Relaxed structures: In3Ga4PAs6

The amount of Ge in In3Ga4PAs6 was varied, by putting it in place of one As atom (site 5 of 6) in cells of 42, 28 and 14 atoms. In each cell the atoms and the lattice relaxed.

In3Ga4PAs6 (Cm), relaxed in r2SCAN+SOC:
{"group": "Cm", "cell": {"a": 17.983, "b": 4.116, "c": 10.079, "beta": 112.05}, "sites": [["As", "2a", 0.0614, 0.5, 0.9713], ["As", "2a", 0.2226, 0.5, 0.4019], ["As", "2a", 0.2909, 0, 0.0942], ["As", "2a", 0.3568, 0.5, 0.8157], ["As", "2a", 0.4255, 0, 0.5271], ["As", "2a", 0.4938, 0.5, 0.2484], ["Ga", "2a", 0.2874, 0, 0.8482], ["Ga", "2a", 0.3611, 0.5, 0.5728], ["Ga", "2a", 0.4257, 0, 0.2816], ["Ga", "2a", 0.4934, 0.5, 0.0029], ["In", "2a", 0.0737, 0.5, 0.7193], ["In", "2a", 0.1433, 0, 0.4358], ["In", "2a", 0.2141, 0.5, 0.138], ["P", "2a", 0.1505, 0, 0.6929]]}

In3Ga4PAs6 (Cm), relaxed in HSE06:
{"group": "Cm", "cell": {"a": 18.008, "b": 4.124, "c": 10.098, "beta": 112.05}, "sites": [["As", "2a", 0.0618, 0.5, 0.9708], ["As", "2a", 0.2222, 0.5, 0.4018], ["As", "2a", 0.2906, 0, 0.0947], ["As", "2a", 0.3567, 0.5, 0.8159], ["As", "2a", 0.4256, 0, 0.5274], ["As", "2a", 0.4941, 0.5, 0.2484], ["Ga", "2a", 0.2871, 0, 0.8483], ["Ga", "2a", 0.361, 0.5, 0.5728], ["Ga", "2a", 0.4259, 0, 0.2817], ["Ga", "2a", 0.4937, 0.5, 0.0027], ["In", "2a", 0.0737, 0.5, 0.719], ["In", "2a", 0.1434, 0, 0.4359], ["In", "2a", 0.2142, 0.5, 0.1384], ["P", "2a", 0.15, 0, 0.6922]]}

Ge substituting for As (site 5 of 6) in In3Ga4PAs6 (Cm), 5.56% Ge, relaxed in r2SCAN (doubtful: the k-mesh, or the interpolation on it, may be too coarse):
42
Lattice="3.8068 0 -9.3431 -9.0314 -6.147 0.0039 -9.0314 6.147 0.0039" pbc="T T T"
As -6.44 -4.097 -9.081
As -6.444 0 -9.057
As -6.44 4.097 -9.081
Ga -11.006 -2.044 -7.909
Ga -1.969 0 -7.919
Ga -11.006 2.044 -7.909
As -3.344 -2.049 -7.608
As -12.393 0 -7.622
As -3.344 2.049 -7.608
In -7.625 -4.093 -6.728
In -7.627 0 -6.713
In -7.625 4.093 -6.728
P -9.115 -2.053 -6.476
P -0.082 0 -6.48
P -9.115 2.053 -6.476
Ga -4.348 -2.051 -5.34
Ga -13.359 0 -5.333
Ga -4.348 2.051 -5.34
As -5.694 -4.098 -4.932
As -5.685 0 -4.91
As -5.694 4.098 -4.932
In -9.948 -1.99 -4.064
In -0.921 0 -4.078
In -9.948 1.99 -4.064
As -2.485 -2.065 -3.757
Ge -11.558 0 -3.751
As -2.485 2.065 -3.757
Ga -6.6 -4.098 -2.626
Ga -6.615 0 -2.612
Ga -6.6 4.098 -2.626
As -7.964 -2.057 -2.312
As -16.999 0 -2.326
As -7.964 2.057 -2.312
In -3.342 -2.064 -1.292
In -12.346 0 -1.318
In -3.342 2.064 -1.292
As -13.93 -2.034 -0.856
As -4.886 0 -0.871
As -13.93 2.034 -0.856
Ga -8.899 -2.042 -0.02
Ga -17.931 0 -0.037
Ga -8.899 2.043 -0.02

Ge substituting for As (site 5 of 6) in In3Ga4PAs6 (Cm), 5.56% Ge, relaxed in PBEsol (doubtful: the k-mesh, or the interpolation on it, may be too coarse):
42
Lattice="3.7886 0 -9.316 -8.992 -6.1387 0.0025 -8.992 6.1387 0.0025" pbc="T T T"
As -6.414 -4.092 -9.055
As -6.414 4.092 -9.055
As -6.418 0 -9.027
Ga -10.958 -2.042 -7.884
Ga -1.96 0 -7.893
Ga -10.958 2.042 -7.884
As -3.329 -2.046 -7.586
As -12.339 0 -7.603
As -3.329 2.046 -7.586
In -7.596 -4.088 -6.709
In -7.6 0 -6.69
In -7.596 4.088 -6.709
P -9.072 -2.051 -6.454
P -0.078 0 -6.46
P -9.072 2.051 -6.454
Ga -4.334 -2.047 -5.326
Ga -13.306 0 -5.324
Ga -4.334 2.047 -5.326
As -5.67 -4.093 -4.921
As -5.664 0 -4.896
As -5.67 4.093 -4.921
In -9.91 -1.989 -4.055
In -0.921 0 -4.068
In -9.91 1.989 -4.055
As -2.472 -2.062 -3.749
Ge -11.504 0 -3.744
As -2.472 2.062 -3.749
Ga -6.571 -4.093 -2.62
Ga -6.589 0 -2.605
Ga -6.571 4.093 -2.62
As -7.932 -2.055 -2.31
As -16.926 0 -2.328
As -7.932 2.055 -2.31
In -3.327 -2.062 -1.291
In -12.288 0 -1.316
In -3.327 2.062 -1.291
As -13.864 -2.029 -0.854
As -4.861 0 -0.868
As -13.864 2.03 -0.854
Ga -8.861 -2.04 -0.022
Ga -17.854 0 -0.044
Ga -8.861 2.04 -0.022

Ge substituting for As (site 5 of 6) in In3Ga4PAs6 (Cm), 5.56% Ge, relaxed in r2SCAN+SOC (doubtful: the k-mesh, or the interpolation on it, may be too coarse):
42
Lattice="3.8093 0 -9.3496 -9.0382 -6.1342 0.0037 -9.0382 6.1342 0.0037" pbc="T T T"
As -6.447 -4.089 -9.086
As -6.451 0 -9.063
As -6.447 4.089 -9.086
Ga -11.014 -2.039 -7.916
Ga -1.969 0 -7.925
Ga -11.014 2.039 -7.916
As -3.349 -2.044 -7.614
As -12.405 0 -7.63
As -3.349 2.045 -7.614
In -7.63 -4.085 -6.732
In -7.628 0 -6.718
In -7.63 4.085 -6.732
P -9.123 -2.048 -6.481
P -0.086 0 -6.483
P -9.123 2.048 -6.481
Ga -4.352 -2.047 -5.347
Ga -13.371 0 -5.343
Ga -4.352 2.047 -5.347
As -5.701 -4.089 -4.936
As -5.689 0 -4.912
As -5.701 4.089 -4.936
In -9.944 -1.981 -4.071
In -0.919 0 -4.081
In -9.944 1.981 -4.071
As -2.491 -2.067 -3.759
Ge -11.577 0 -3.751
As -2.491 2.067 -3.759
Ga -6.604 -4.09 -2.629
Ga -6.616 0 -2.614
Ga -6.604 4.09 -2.629
As -7.969 -2.051 -2.311
As -17.014 0 -2.328
As -7.969 2.052 -2.311
In -3.342 -2.061 -1.292
In -12.356 0 -1.317
In -3.342 2.061 -1.292
As -13.942 -2.031 -0.856
As -4.89 0 -0.872
As -13.942 2.031 -0.856
Ga -8.906 -2.038 -0.019
Ga -17.944 0 -0.038
Ga -8.906 2.038 -0.019

Ge substituting for As (site 5 of 6) in In3Ga4PAs6 (Cm), 5.56% Ge, relaxed in HSE06:
42
Lattice="3.8264 0 -9.3889 -9.0685 -6.1254 0.0078 -9.0685 6.1255 0.0079" pbc="T T T"
As -6.478 -4.083 -9.112
As -6.476 0 -9.092
As -6.478 4.083 -9.112
Ga -1.964 0 -7.961
Ga -11.043 -2.035 -7.946
Ga -11.043 2.035 -7.946
As -12.447 0 -7.661
As -3.355 -2.042 -7.647
As -3.355 2.042 -7.647
In -7.656 -4.08 -6.753
In -7.656 4.08 -6.753
In -7.638 0 -6.742
P -9.147 -2.039 -6.502
P -0.087 0 -6.499
P -9.147 2.039 -6.502
Ga -4.358 -2.049 -5.373
Ga -13.421 0 -5.375
Ga -4.358 2.049 -5.373
As -5.726 -4.083 -4.956
As -5.726 4.083 -4.956
As -5.701 0 -4.928
In -9.946 -1.971 -4.09
In -0.922 0 -4.098
In -9.946 1.971 -4.09
As -2.5 -2.081 -3.768
Ge -11.642 0 -3.751
As -2.5 2.081 -3.768
Ga -6.626 -4.088 -2.639
Ga -6.626 0 -2.621
Ga -6.626 4.088 -2.639
As -7.994 -2.045 -2.31
As -17.083 0 -2.328
As -7.994 2.045 -2.31
In -3.349 -2.062 -1.295
In -12.4 0 -1.302
In -3.349 2.062 -1.295
As -13.991 -2.03 -0.854
As -4.897 0 -0.876
As -13.991 2.03 -0.854
Ga -8.939 -2.037 -0.012
Ga -18.011 0 -0.03
Ga -8.939 2.037 -0.012

Ge substituting for As (site 5 of 6) in In3Ga4PAs6 (Cm), 8.33% Ge, relaxed in r2SCAN (doubtful: the k-mesh, or the interpolation on it, may be too coarse):
28
Lattice="-0.0013 -8.1574 -0.0018 -9.0603 -2.0408 0.0118 3.8281 4.0773 -9.3642" pbc="T T T"
As 2.605 -2.042 -9.09
As 2.606 2.037 -9.102
Ga -1.974 -4.09 -7.928
Ga -1.98 0.009 -7.931
As -3.372 -6.119 -7.628
As -3.351 -2.041 -7.624
In 1.414 2.032 -6.751
In 1.426 -2.036 -6.743
P -0.075 -4.074 -6.495
P -0.085 -0.009 -6.5
Ga -4.354 -2.041 -5.352
Ga -4.353 -6.126 -5.349
As -5.705 -4.08 -4.927
As -5.715 -0.007 -4.931
In -0.896 -4.136 -4.082
In -0.898 0.057 -4.089
Ge -2.553 -6.118 -3.752
As -2.485 -2.039 -3.763
Ga -6.623 -8.162 -2.62
Ga -6.608 -4.078 -2.618
As -7.98 -6.113 -2.309
As -7.986 -2.049 -2.314
In -3.337 -6.117 -1.31
In -3.349 -2.037 -1.295
As -4.914 -8.152 -0.854
As -4.908 -4.081 -0.85
Ga -8.926 -6.125 -0.018
Ga -8.928 -2.037 -0.027

Ge substituting for As (site 5 of 6) in In3Ga4PAs6 (Cm), 8.33% Ge, relaxed in PBEsol (doubtful: the k-mesh, or the interpolation on it, may be too coarse):
28
Lattice="-0.0022 -8.1337 -0.0011 -9.0315 -2.0358 0.0129 3.8173 4.0666 -9.3435" pbc="T T T"
As 2.596 -2.035 -9.065
As 2.597 2.033 -9.079
Ga -1.966 -4.079 -7.905
Ga -1.973 0.01 -7.909
As -3.363 -6.101 -7.61
As -3.339 -2.036 -7.606
In 1.42 -2.029 -6.725
In 1.408 2.026 -6.736
P -0.072 -4.061 -6.476
P -0.083 -0.008 -6.483
Ga -4.345 -6.109 -5.343
Ga -4.342 -2.035 -5.342
As -5.688 -4.069 -4.915
As -5.7 -0.007 -4.921
In -0.891 -4.126 -4.075
In -0.893 0.059 -4.083
As -2.474 -2.033 -3.755
Ge -2.551 -6.099 -3.741
Ga -6.601 -8.139 -2.613
Ga -6.584 -4.068 -2.611
As -7.957 -6.095 -2.305
As -7.962 -2.044 -2.312
In -3.322 -6.1 -1.302
In -3.335 -2.031 -1.294
As -4.896 -8.128 -0.848
As -4.889 -4.069 -0.844
Ga -8.898 -6.108 -0.019
Ga -8.899 -2.032 -0.03

Ge substituting for As (site 5 of 6) in In3Ga4PAs6 (Cm), 8.33% Ge, relaxed in r2SCAN+SOC (doubtful: the k-mesh, or the interpolation on it, may be too coarse):
28
Lattice="-0.0006 -8.1558 -0.0019 -9.0583 -2.0396 0.0114 3.8266 4.0761 -9.3629" pbc="T T T"
As 2.603 -2.042 -9.089
As 2.603 2.036 -9.101
Ga -1.973 -4.089 -7.927
Ga -1.979 0.009 -7.931
As -3.371 -6.118 -7.628
As -3.35 -2.041 -7.623
In 1.425 -2.036 -6.742
In 1.413 2.031 -6.75
P -0.075 -4.074 -6.493
P -0.085 -0.009 -6.499
Ga -4.354 -2.04 -5.352
Ga -4.35 -6.123 -5.348
As -5.704 -4.079 -4.927
As -5.714 -0.005 -4.931
In -0.895 -4.134 -4.082
In -0.898 0.056 -4.089
Ge -2.55 -6.117 -3.752
As -2.485 -2.039 -3.763
Ga -6.622 -8.16 -2.62
Ga -6.607 -4.077 -2.618
As -7.979 -6.111 -2.309
As -7.985 -2.048 -2.314
In -3.335 -6.115 -1.312
In -3.348 -2.036 -1.295
As -4.912 -8.15 -0.855
As -4.906 -4.08 -0.851
Ga -8.924 -6.123 -0.018
Ga -8.926 -2.036 -0.027

Ge substituting for As (site 5 of 6) in In3Ga4PAs6 (Cm), 8.33% Ge, relaxed in HSE06:
28
Lattice="-0.0023 -8.1676 -0.0043 -9.0752 -2.0444 0.0081 3.8316 4.0799 -9.3869" pbc="T T T"
As 2.594 -2.045 -9.108
As 2.596 2.038 -9.122
Ga -1.972 -4.098 -7.954
Ga -1.978 0.006 -7.956
As -3.378 -6.13 -7.659
As -3.356 -2.047 -7.65
In 1.424 -2.041 -6.755
In 1.414 2.031 -6.765
P -0.074 -4.083 -6.507
P -0.084 -0.01 -6.511
Ga -4.363 -6.136 -5.377
Ga -4.362 -2.046 -5.373
As -5.728 -0.01 -4.951
As -5.72 -4.087 -4.947
In -0.889 -4.14 -4.095
In -0.892 0.051 -4.102
Ge -2.568 -6.127 -3.76
As -2.492 -2.044 -3.772
Ga -6.634 -8.172 -2.632
Ga -6.621 -4.084 -2.629
As -7.999 -6.122 -2.318
As -8.004 -2.05 -2.324
In -3.345 -6.125 -1.309
In -3.355 -2.041 -1.3
As -4.917 -8.165 -0.867
As -4.912 -4.086 -0.862
Ga -8.946 -6.132 -0.019
Ga -8.948 -2.04 -0.029

Ge substituting for As (site 5 of 6) in In3Ga4PAs6 (Cm), 16.7% Ge, relaxed in r2SCAN (doubtful: the k-mesh, or the interpolation on it, may be too coarse):
14
Lattice="-0.0008 -4.0747 0.0057 9.0638 2.0392 -0.0053 -3.8188 -0.0141 9.3802" pbc="T T T"
As 7.842 0.005 0.26
Ga 3.255 -2.039 1.443
As 1.868 -0.001 1.728
In 6.659 0.002 2.612
P 5.156 -2.034 2.873
Ga 0.88 -0.001 4.014
As -0.48 -2.039 4.433
In 4.352 -2.05 5.296
Ge 2.7 -0.011 5.604
Ga -1.363 -2.049 6.76
As -2.733 -0.011 7.049
In 1.9 -0.021 8.062
As 0.337 -2.057 8.533
Ga -3.681 -0.011 9.341

Ge substituting for As (site 5 of 6) in In3Ga4PAs6 (Cm), 16.7% Ge, relaxed in PBEsol (doubtful: the k-mesh, or the interpolation on it, may be too coarse):
14
Lattice="-0.0007 -4.0672 0.0079 9.0278 2.0352 -0.0058 -3.803 -0.019 9.3525" pbc="T T T"
As 7.811 0.005 0.262
Ga 3.243 -2.036 1.445
As 1.86 -0.001 1.724
In 6.628 0.001 2.606
P 5.137 -2.031 2.87
Ga 0.871 -0.002 4
As -0.48 -2.036 4.42
In 4.331 -2.05 5.281
Ge 2.695 -0.015 5.585
Ga -1.355 -2.049 6.743
As -2.723 -0.015 7.023
In 1.897 -0.027 8.037
As 0.342 -2.059 8.513
Ga -3.665 -0.015 9.31

Ge substituting for As (site 5 of 6) in In3Ga4PAs6 (Cm), 16.7% Ge, relaxed in r2SCAN+SOC (doubtful: the k-mesh, or the interpolation on it, may be too coarse):
14
Lattice="-0.0001 -4.0721 0.0046 9.0647 2.0363 -0.008 -3.8227 -0.0108 9.3814" pbc="T T T"
As 7.843 0.002 0.258
Ga 3.257 -2.038 1.442
As 1.867 -0.001 1.728
In 6.66 0.001 2.608
P 5.158 -2.035 2.871
Ga 0.878 0 4.013
As -0.481 -2.037 4.433
In 4.35 -2.043 5.292
Ge 2.697 -0.008 5.606
Ga -1.365 -2.045 6.759
As -2.737 -0.01 7.05
In 1.897 -0.017 8.061
As 0.333 -2.052 8.534
Ga -3.685 -0.009 9.341

Ge substituting for As (site 5 of 6) in In3Ga4PAs6 (Cm), 16.7% Ge, relaxed in HSE06:
14
Lattice="0 -4.0735 -0.0024 9.1005 2.0368 -0.0248 -3.8588 0.0054 9.4128" pbc="T T T"
As 7.869 0 0.245
Ga 3.27 -2.035 1.434
As 1.874 0.001 1.729
In 6.684 -0.001 2.593
P 5.187 -2.039 2.865
Ga 0.862 0.001 4.006
As -0.493 -2.036 4.442
In 4.373 -2.032 5.277
Ge 2.679 0.003 5.628
Ga -1.384 -2.031 6.774
As -2.763 0.005 7.075
In 1.877 0.009 8.088
As 0.318 -2.029 8.555
Ga -3.726 0.005 9.368
